Relaxed structures: Rh4Ni

Hydrostatic pressure was applied to Rh4Ni. The atoms and the lattice relaxed at each pressure.

Rh4Ni (I4/m), relaxed in SG4 (VASP):
{"group": "I4/m", "cell": {"a": 5.897, "c": 3.721}, "sites": [["Ni", "2a", 0, 0, 0], ["Rh", "8h", 0.1014, 0.7017, 0.5]]}

Rh4Ni (I4/m), relaxed in LDA (Quantum ESPRESSO):
{"group": "I4/m", "cell": {"a": 5.86, "c": 3.697}, "sites": [["Ni", "2a", 0, 0, 0], ["Rh", "8h", 0.1015, 0.702, 0.5]]}

Rh4Ni (I4/m), relaxed in HSE03 (our DFT code):
{"group": "I4/m", "cell": {"a": 5.895, "c": 3.737}, "sites": [["Ni", "2a", 0, 0, 0], ["Rh", "8h", 0.1019, 0.7013, 0.5]]}

Rh4Ni (I4/m), relaxed in HSE06 (our DFT code):
{"group": "I4/m", "cell": {"a": 5.886, "c": 3.737}, "sites": [["Ni", "2a", 0, 0, 0], ["Rh", "8h", 0.1021, 0.7012, 0.5]]}

Rh4Ni (I4/m), at 2.5 GPa, relaxed in r2SCAN (our DFT code):
{"group": "I4/m", "cell": {"a": 5.908, "c": 3.73}, "sites": [["Ni", "2a", 0, 0, 0], ["Rh", "8h", 0.1017, 0.7021, 0.5]]}

Rh4Ni (I4/m), at 2.5 GPa, relaxed in PBEsol (our DFT code):
{"group": "I4/m", "cell": {"a": 5.881, "c": 3.711}, "sites": [["Ni", "2a", 0, 0, 0], ["Rh", "8h", 0.1014, 0.7019, 0.5]]}

Rh4Ni (I4/m), at 2.5 GPa, relaxed in SG4 (VASP):
{"group": "I4/m", "cell": {"a": 5.88, "c": 3.71}, "sites": [["Ni", "2a", 0, 0, 0], ["Rh", "8h", 0.1014, 0.7018, 0.5]]}

Rh4Ni (I4/m), at 2.5 GPa, relaxed in HSE03 (our DFT code):
{"group": "I4/m", "cell": {"a": 5.878, "c": 3.725}, "sites": [["Ni", "2a", 0, 0, 0], ["Rh", "8h", 0.1019, 0.7014, 0.5]]}

Rh4Ni (I4/m), at 2.5 GPa, relaxed in HSE06 (our DFT code):
{"group": "I4/m", "cell": {"a": 5.869, "c": 3.726}, "sites": [["Ni", "2a", 0, 0, 0], ["Rh", "8h", 0.1022, 0.7012, 0.5]]}

Rh4Ni (I4/m), at 5 GPa, relaxed in r2SCAN (our DFT code):
{"group": "I4/m", "cell": {"a": 5.891, "c": 3.719}, "sites": [["Ni", "2a", 0, 0, 0], ["Rh", "8h", 0.1017, 0.7021, 0.5]]}

Rh4Ni (I4/m), at 5 GPa, relaxed in PBEsol (our DFT code):
{"group": "I4/m", "cell": {"a": 5.865, "c": 3.7}, "sites": [["Ni", "2a", 0, 0, 0], ["Rh", "8h", 0.1015, 0.7019, 0.5]]}

Rh4Ni (I4/m), at 5 GPa, relaxed in SG4 (VASP):
{"group": "I4/m", "cell": {"a": 5.864, "c": 3.7}, "sites": [["Ni", "2a", 0, 0, 0], ["Rh", "8h", 0.1014, 0.7019, 0.5]]}

Rh4Ni (I4/m), at 5 GPa, relaxed in HSE03 (our DFT code):
{"group": "I4/m", "cell": {"a": 5.862, "c": 3.714}, "sites": [["Ni", "2a", 0, 0, 0], ["Rh", "8h", 0.1019, 0.7015, 0.5]]}

Rh4Ni (I4/m), at 5 GPa, relaxed in HSE06 (our DFT code):
{"group": "I4/m", "cell": {"a": 5.853, "c": 3.715}, "sites": [["Ni", "2a", 0, 0, 0], ["Rh", "8h", 0.1022, 0.7013, 0.5]]}

Rh4Ni (I4/m), at 10 GPa, relaxed in r2SCAN (our DFT code):
{"group": "I4/m", "cell": {"a": 5.86, "c": 3.698}, "sites": [["Ni", "2a", 0, 0, 0], ["Rh", "8h", 0.1017, 0.7022, 0.5]]}

Rh4Ni (I4/m), at 10 GPa, relaxed in PBEsol (our DFT code):
{"group": "I4/m", "cell": {"a": 5.834, "c": 3.681}, "sites": [["Ni", "2a", 0, 0, 0], ["Rh", "8h", 0.1015, 0.702, 0.5]]}

Rh4Ni (I4/m), at 10 GPa, relaxed in SG4 (VASP):
{"group": "I4/m", "cell": {"a": 5.833, "c": 3.68}, "sites": [["Ni", "2a", 0, 0, 0], ["Rh", "8h", 0.1015, 0.7019, 0.5]]}

Rh4Ni (I4/m), at 10 GPa, relaxed in LDA (Quantum ESPRESSO):
{"group": "I4/m", "cell": {"a": 5.801, "c": 3.659}, "sites": [["Ni", "2a", 0, 0, 0], ["Rh", "8h", 0.1015, 0.7022, 0.5]]}

Rh4Ni (I4/m), at 10 GPa, relaxed in HSE03 (our DFT code):
{"group": "I4/m", "cell": {"a": 5.831, "c": 3.693}, "sites": [["Ni", "2a", 0, 0, 0], ["Rh", "8h", 0.1019, 0.7016, 0.5]]}

Rh4Ni (I4/m), at 10 GPa, relaxed in HSE06 (our DFT code):
{"group": "I4/m", "cell": {"a": 5.823, "c": 3.694}, "sites": [["Ni", "2a", 0, 0, 0], ["Rh", "8h", 0.1022, 0.7015, 0.5]]}
